Relaxed structures: NbMo

Films of NbMo with (010) faces were cut to different thicknesses. Each has the bulk's composition, and bare surfaces. Indices refer to the conventional cell of the ordered crystal (Cmmm). On the cubic axes of the simpler crystal in which Nb and Mo aren't told apart, (010) is of the type {110}. The in-plane lattice was held at the bulk's, and all atoms relaxed.

The (010) surface of NbMo (Cmmm), 4.5 Å film, relaxed in PBEsol (GPAW):
4
Lattice="4.4811 0 0 0 3.1921 0 0 0 15.2711" pbc="T T F"
Nb 2.241 0 6.494
Mo 0 1.596 6.654
Mo 0 0 8.617
Nb 2.241 1.596 8.777

The (010) surface of NbMo (Cmmm), 9.1 Å film, relaxed in PBEsol (GPAW):
8
Lattice="4.4811 0 0 0 3.1921 0 0 0 19.8134" pbc="T T F"
Nb 2.241 0 6.491
Mo 0 1.596 6.632
Mo 0 0 8.76
Nb 2.241 1.596 8.757
Nb 2.241 0 11.057
Mo 0 1.596 11.053
Mo 0 0 13.182
Nb 2.241 1.596 13.322

The (010) surface of NbMo (Cmmm), 13.6 Å film, relaxed in PBEsol (GPAW):
12
Lattice="4.4811 0 0 0 3.1921 0 0 0 24.3557" pbc="T T F"
Nb 2.241 0 6.487
Mo 0 1.596 6.635
Mo 0 0 8.762
Nb 2.241 1.596 8.758
Nb 2.241 0 11.048
Mo 0 1.596 11.052
Mo 0 0 13.304
Nb 2.241 1.596 13.308
Nb 2.241 0 15.598
Mo 0 1.596 15.594
Mo 0 0 17.721
Nb 2.241 1.596 17.869

The (010) surface of NbMo (Cmmm), 18.2 Å film, relaxed in PBEsol (GPAW):
16
Lattice="4.4811 0 0 0 3.1921 0 0 0 28.8979" pbc="T T F"
Nb 2.241 0 6.491
Mo 0 1.596 6.643
Mo 0 0 8.764
Nb 2.241 1.596 8.761
Nb 2.241 0 11.047
Mo 0 1.596 11.052
Mo 0 0 13.309
Nb 2.241 1.596 13.308
Nb 2.241 0 15.59
Mo 0 1.596 15.589
Mo 0 0 17.846
Nb 2.241 1.596 17.851
Nb 2.241 0 20.137
Mo 0 1.596 20.134
Mo 0 0 22.255
Nb 2.241 1.596 22.407
